Relaxed structures: HfCu2Al

One point defect at a time was put into HfCu2Al: Cu vacancy; Al-on-Hf antisite; Cu interstitial. The perfect cell has 32 atoms. Its lattice was held, and the atoms relaxed.

HfCu2Al (P63/mmc), relaxed in r2SCAN+D3(BJ)-ATM:
{"group": "P6_3/mmc", "cell": {"a": 4.163, "c": 7.889}, "sites": [["Al", "2a", 0, 0, 0], ["Cu", "4f", "1/3", "2/3", 0.5892], ["Hf", "2c", "1/3", "2/3", 0.25]]}

A neutral Cu vacancy in HfCu2Al (P63/mmc), 32-atom cell, relaxed in r2SCAN:
{"group": "P3m1", "cell": {"a": 8.355, "c": 7.915}, "sites": [["Al", "1c", "2/3", "1/3", 0.5118], ["Al", "1c", "2/3", "1/3", 0.9867], ["Al", "3d", 0.1657, 0.3313, 0.4977], ["Al", "3d", 0.1666, 0.3333, 0.9999], ["Cu", "1a", 0, 0, 0.933], ["Cu", "1b", "1/3", "2/3", 0.0858], ["Cu", "1b", "1/3", "2/3", 0.4092], ["Cu", "3d", 0.3358, 0.1679, 0.0872], ["Cu", "3d", 0.3392, 0.1696, 0.4098], ["Cu", "3d", 0.5011, 0.0021, 0.5904], ["Cu", "3d", 0.5017, 0.0034, 0.9082], ["Hf", "1a", 0, 0, 0.2721], ["Hf", "1b", "1/3", "2/3", 0.7469], ["Hf", "3d", 0.3079, 0.1539, 0.7453], ["Hf", "3d", 0.5002, 0.0004, 0.2498]]}

A neutral Cu vacancy in HfCu2Al (P63/mmc), 32-atom cell, relaxed in PBEsol:
{"group": "P3m1", "cell": {"a": 8.329, "c": 7.868}, "sites": [["Al", "1b", "1/3", "2/3", 0.5124], ["Al", "1b", "1/3", "2/3", 0.9868], ["Al", "3d", 0.3331, 0.1665, 0.0001], ["Al", "3d", 0.3365, 0.1683, 0.4983], ["Cu", "1a", 0, 0, 0.0867], ["Cu", "1a", 0, 0, 0.4094], ["Cu", "1c", "2/3", "1/3", 0.9326], ["Cu", "3d", 0.0022, 0.5011, 0.0874], ["Cu", "3d", 0.0063, 0.5031, 0.4091], ["Cu", "3d", 0.1675, 0.3351, 0.5905], ["Cu", "3d", 0.1684, 0.3368, 0.9076], ["Hf", "1a", 0, 0, 0.7472], ["Hf", "1c", "2/3", "1/3", 0.2718], ["Hf", "3d", 0.1669, 0.3337, 0.2497], ["Hf", "3d", 0.5126, 0.0251, 0.7452]]}

A neutral Cu vacancy in HfCu2Al (P63/mmc), 32-atom cell, relaxed in r2SCAN+D3(BJ)-ATM:
{"group": "P3m1", "cell": {"a": 8.326, "c": 7.889}, "sites": [["Al", "1b", "1/3", "2/3", 0.5124], ["Al", "1b", "1/3", "2/3", 0.9863], ["Al", "3d", 0.3333, 0.1666, 0.0001], ["Al", "3d", 0.3355, 0.1677, 0.4978], ["Cu", "1a", 0, 0, 0.0859], ["Cu", "1a", 0, 0, 0.4093], ["Cu", "1c", "2/3", "1/3", 0.9333], ["Cu", "3d", 0.0025, 0.5013, 0.0871], ["Cu", "3d", 0.006, 0.503, 0.4097], ["Cu", "3d", 0.1677, 0.3354, 0.5904], ["Cu", "3d", 0.1684, 0.3368, 0.9081], ["Hf", "1a", 0, 0, 0.747], ["Hf", "1c", "2/3", "1/3", 0.2722], ["Hf", "3d", 0.1669, 0.3338, 0.2498], ["Hf", "3d", 0.513, 0.026, 0.7451]]}

A neutral Al-on-Hf antisite in HfCu2Al (P63/mmc), 32-atom cell, relaxed in r2SCAN:
{"group": "P-6m2", "cell": {"a": 8.355, "c": 7.915}, "sites": [["Al", "1e", "2/3", "1/3", 0], ["Al", "2h", "1/3", "2/3", 0.2476], ["Al", "6n", 0.3332, 0.1666, 0.2623], ["Cu", "2g", 0, 0, 0.1595], ["Cu", "2i", "2/3", "1/3", 0.331], ["Cu", "6n", 0.167, 0.3341, 0.3374], ["Cu", "6n", 0.5053, 0.0106, 0.1584], ["Hf", "1b", 0, 0, 0.5], ["Hf", "3j", 0.1692, 0.3383, 0], ["Hf", "3k", 0.0025, 0.5012, 0.5]]}

A neutral Al-on-Hf antisite in HfCu2Al (P63/mmc), 32-atom cell, relaxed in PBEsol:
{"group": "P-6m2", "cell": {"a": 8.329, "c": 7.868}, "sites": [["Al", "1e", "2/3", "1/3", 0], ["Al", "2h", "1/3", "2/3", 0.2479], ["Al", "6n", 0.3332, 0.1666, 0.2603], ["Cu", "2g", 0, 0, 0.1594], ["Cu", "2i", "2/3", "1/3", 0.3323], ["Cu", "6n", 0.1669, 0.3339, 0.3381], ["Cu", "6n", 0.5048, 0.0095, 0.1582], ["Hf", "1b", 0, 0, 0.5], ["Hf", "3j", 0.1686, 0.3371, 0], ["Hf", "3k", 0.0021, 0.5011, 0.5]]}

A neutral Al-on-Hf antisite in HfCu2Al (P63/mmc), 32-atom cell, relaxed in r2SCAN+D3(BJ)-ATM:
{"group": "P-6m2", "cell": {"a": 8.326, "c": 7.889}, "sites": [["Al", "1e", "2/3", "1/3", 0], ["Al", "2h", "1/3", "2/3", 0.2474], ["Al", "6n", 0.3333, 0.1666, 0.2617], ["Cu", "2g", 0, 0, 0.1595], ["Cu", "2i", "2/3", "1/3", 0.3311], ["Cu", "6n", 0.167, 0.334, 0.3374], ["Cu", "6n", 0.5053, 0.0105, 0.1583], ["Hf", "1b", 0, 0, 0.5], ["Hf", "3j", 0.169, 0.338, 0], ["Hf", "3k", 0.0024, 0.5012, 0.5]]}

A neutral Cu interstitial in HfCu2Al (P63/mmc), 32-atom cell, relaxed in r2SCAN:
{"group": "P-6m2", "cell": {"a": 8.355, "c": 7.915}, "sites": [["Al", "2i", "2/3", "1/3", 0.1977], ["Al", "6n", 0.1678, 0.3357, 0.2513], ["Cu", "1f", "2/3", "1/3", 0.5], ["Cu", "2g", 0, 0, 0.3294], ["Cu", "2h", "1/3", "2/3", 0.1651], ["Cu", "6n", 0.3304, 0.1652, 0.159], ["Cu", "6n", 0.5064, 0.0128, 0.3405], ["Hf", "1a", 0, 0, 0], ["Hf", "1d", "1/3", "2/3", 0.5], ["Hf", "3j", 0.0125, 0.5062, 0], ["Hf", "3k", 0.3113, 0.1556, 0.5]]}

A neutral Cu interstitial in HfCu2Al (P63/mmc), 32-atom cell, relaxed in PBEsol:
{"group": "P-6m2", "cell": {"a": 8.329, "c": 7.868}, "sites": [["Al", "2i", "2/3", "1/3", 0.1967], ["Al", "6n", 0.1679, 0.3358, 0.2513], ["Cu", "1f", "2/3", "1/3", 0.5], ["Cu", "2g", 0, 0, 0.33], ["Cu", "2h", "1/3", "2/3", 0.1645], ["Cu", "6n", 0.3302, 0.1651, 0.1588], ["Cu", "6n", 0.5063, 0.0127, 0.3408], ["Hf", "1a", 0, 0, 0], ["Hf", "1d", "1/3", "2/3", 0.5], ["Hf", "3j", 0.0122, 0.5061, 0], ["Hf", "3k", 0.3116, 0.1558, 0.5]]}

A neutral Cu interstitial in HfCu2Al (P63/mmc), 32-atom cell, relaxed in r2SCAN+D3(BJ)-ATM:
{"group": "P-6m2", "cell": {"a": 8.326, "c": 7.889}, "sites": [["Al", "2i", "2/3", "1/3", 0.1973], ["Al", "6n", 0.1678, 0.3357, 0.2513], ["Cu", "1f", "2/3", "1/3", 0.5], ["Cu", "2g", 0, 0, 0.3292], ["Cu", "2h", "1/3", "2/3", 0.1653], ["Cu", "6n", 0.3305, 0.1652, 0.1591], ["Cu", "6n", 0.5064, 0.0128, 0.3405], ["Hf", "1a", 0, 0, 0], ["Hf", "1d", "1/3", "2/3", 0.5], ["Hf", "3j", 0.0127, 0.5064, 0], ["Hf", "3k", 0.311, 0.1555, 0.5]]}
